Relaxed structures: LaB6

A uniaxial stress strained LaB6 along [001]. Positive strain is tensile. The atoms and the rest of the lattice relaxed, so that the only stress is the imposed one.

LaB6 (Pm-3m), +1% uniaxial strain along [001], relaxed in PBEsol:
{"group": "P4/mmm", "cell": {"a": 4.128, "c": 4.171}, "sites": [["B", "2h", 0.5, 0.5, 0.1999], ["B", "4o", 0.1997, 0.5, 0.5], ["La", "1a", 0, 0, 0]]}

LaB6 (Pm-3m), +2% uniaxial strain along [001], relaxed in PBEsol:
{"group": "P4/mmm", "cell": {"a": 4.126, "c": 4.213}, "sites": [["B", "2h", 0.5, 0.5, 0.2002], ["B", "4o", 0.1997, 0.5, 0.5], ["La", "1a", 0, 0, 0]]}

LaB6 (Pm-3m), +3% uniaxial strain along [001], relaxed in PBEsol:
{"group": "P4/mmm", "cell": {"a": 4.125, "c": 4.254}, "sites": [["B", "2h", 0.5, 0.5, 0.2006], ["B", "4o", 0.1998, 0.5, 0.5], ["La", "1a", 0, 0, 0]]}

LaB6 (Pm-3m), +3% uniaxial strain along [001], relaxed in r2SCAN:
{"group": "P4/mmm", "cell": {"a": 4.148, "c": 4.277}, "sites": [["B", "2h", 0.5, 0.5, 0.2013], ["B", "4o", 0.2001, 0.5, 0.5], ["La", "1a", 0, 0, 0]]}

LaB6 (Pm-3m), +3% uniaxial strain along [001], other dimensions held, relaxed in PBEsol:
{"group": "P4/mmm", "cell": {"a": 4.13, "c": 4.254}, "sites": [["B", "2h", 0.5, 0.5, 0.2006], ["B", "4o", 0.1998, 0.5, 0.5], ["La", "1a", 0, 0, 0]]}
